Computed properties of Mg2AlVO6 (Cc)

Mg2AlVO6 was modelled from Mg2InVO6 (Cc; itself made from MgSiO3 by substitution) by replacing In by Al.

The geometry is from PBE (VASP, 520 eV cutoff) under symmetry constraints. Single-point runs followed with the hybrid PBEsol0 (VASP). Values from the machine-learned potential PET-OMat-S follow a separate relaxation.

Computing times, on virtual CPUs of a shared server
Method | k-points | One run
PBE (VASP) | 3×3×4 | 3.3 min on 1 CPU
r2SCAN+rVV10 (VASP) | 3×3×4 | 5.4 min on 2 CPUs
PBEsol0 (VASP) | 2×2×2 | 3.5 min on 8 CPUs
PET-OMat-S | n/a | under 1 s on 1 CPU
One run is the wall time to compute the 20-atom cell from scratch, at fixed geometry with those k-points, plus any analysis of its bands, orbitals and charges, which differs between methods.

An atom moved by 0.8 Å as the cell relaxed, so its bonds may not be those that it was built with.

data_Mg2AlVO6
_symmetry_space_group_name_H-M 'Cc'
_symmetry_Int_Tables_number 9
_cell_length_a 10.556
_cell_length_b 8.446
_cell_length_c 5.713
_cell_angle_alpha 90
_cell_angle_beta 112.94
_cell_angle_gamma 90
loop_
_atom_site_label
_atom_site_fract_x
_atom_site_fract_y
_atom_site_fract_z
O1 0.3549 0.0538 0.0946
O2 0.3281 0.7239 0.1794
O3 0.1242 0.232 0.1762
O4 0.1556 0.5278 0.3957
O5 0.1004 0.1057 0.6481
O6 0.391 0.3966 0.3214
Mg1 0.018 0.7109 0.2904
Mg2 0.0051 0.0759 0.265
V1 0.2398 0.3645 0.3716
Al1 0.2829 0.0814 0.7577

At 0 K, PET-OMat-S finds no imaginary vibration at the zone centre.

Property | Method and value
Band gap (eV) | PBE gives 3.02, PBEsol0 gives 5.31
Formation energy (eV/atom) | PBE gives −2.682
Volume per atom (Å³) | PBE gives 11.73, PET-OMat-S gives 11.78
Bulk modulus (GPa) | PET-OMat-S gives 104
Harmonic-mean hole mass (m_e) | PBE gives 3.01

In PBE the gap is nearly direct; the valence edge is mainly O p; the conduction edge is mainly V d.